Crystal record: CrTaNbC3 (Amm2)

The starting structure is that of TaC (Fm-3m), with 1/3 of the Ta replaced by Cr and 1/3 of the Ta replaced by Nb in one ordered arrangement.

The geometry is from PBEsol (VASP, 520 eV cutoff) under symmetry constraints. Single-point runs followed with r2SCAN (GPAW) and RPBE (GPAW).

Computing times, on virtual CPUs of a shared server
Method | k-points | One run
PBEsol (VASP) | 8×8×8 | not given
r2SCAN (GPAW) | 8×8×8 | 14 min on 8 CPUs
One run is the wall time to compute the 12-atom cell from scratch, at fixed geometry with those k-points, plus any analysis of its bands, orbitals and charges, which differs between methods.

The density of states is a broadened average over interpolated bands, and can be 20% or more from the value at the Fermi level itself. The orbitals' densities at the program's own Fermi level add up to more than the PBEsol density of states. Two such values in three are over 10% too low, and some by half. The formation energy's elemental references include diamond-cubic C. The spins were started parallel.

The crystal is orthorhombic (Amm2). Its primitive cell in fractional coordinates:
a, b, c = 4.376, 6.848, 6.848 Å; α, β, γ = 37.22°, 90°, 90°
C 0.5 0.3306 0.3306
C 0 0.8365 0.8365
C 0.5 0.6668 0.6668
C 0 0.1618 0.1618
C 0.5 0.0057 0.0057
C 0 0.4987 0.4987
Cr 0 0.0026 0.0026
Cr 0.5 0.1645 0.1645
Nb 0.5 0.8345 0.8345
Nb 0 0.6637 0.6637
Ta 0.5 0.5028 0.5028
Ta 0 0.3317 0.3317

Method | Formation energy (eV/atom) | Spin moment per atom (μB) | Volume per atom (Å³) | Density of states within 0.4 eV of E_F (states/eV per atom)
PBEsol | −0.343 | 0.32 | 10.34 | 0.46
r2SCAN | n/a | 0.41 | n/a | 0.24
RPBE | n/a | 0.36 | n/a | 0.41

It has no band gap in PBEsol.

In PBEsol an antiparallel order lies 31 meV per Cr atom lower.